Relaxed structures: CrMoO6

In CrMoO6, every Mo atom was replaced by Te, Re or Os. Each began in the structure of CrMoO6, and the atoms and the lattice relaxed within its symmetry.

CrTeO6 (P4/mbm), unstable to distortion according to a learned potential, relaxed in PBEsol (VASP):
{"group": "P4/mbm", "cell": {"a": 5.125, "c": 7.405}, "sites": [["Cr", "2b", 0, 0, 0.5], ["O", "4e", 0, 0, 0.257], ["O", "4g", 0.171, 0.671, 0], ["O", "4h", 0.2488, 0.2511, 0.5], ["Te", "2a", 0, 0, 0]]}

CrOsO6 (P4/mbm), unstable to distortion according to a learned potential, relaxed in PBEsol (VASP):
{"group": "P4/mbm", "cell": {"a": 5.095, "c": 7.316}, "sites": [["Cr", "2b", 0, 0, 0.5], ["O", "4e", 0, 0, 0.2498], ["O", "4g", 0.1826, 0.6826, 0], ["O", "4h", 0.227, 0.727, 0.5], ["Os", "2a", 0, 0, 0]]}

CrReO6 (P4/mbm), held on the lattice of CrMoO6, relaxed in r2SCAN (VASP):
{"group": "P4/mbm", "cell": {"a": 5.134, "c": 7.386}, "sites": [["Cr", "2b", 0, 0, 0.5], ["O", "4e", 0, 0, 0.2467], ["O", "4g", 0.1823, 0.6823, 0], ["O", "4h", 0.2418, 0.7418, 0.5], ["Re", "2a", 0, 0, 0]]}

CrReO6 (P4/mbm), held on the lattice of CrMoO6, relaxed in PBEsol (VASP):
{"group": "P4/mbm", "cell": {"a": 5.114, "c": 7.367}, "sites": [["Cr", "2b", 0, 0, 0.5], ["O", "4e", 0, 0, 0.2488], ["O", "4g", 0.1796, 0.6796, 0], ["O", "4h", 0.245, 0.745, 0.5], ["Re", "2a", 0, 0, 0]]}
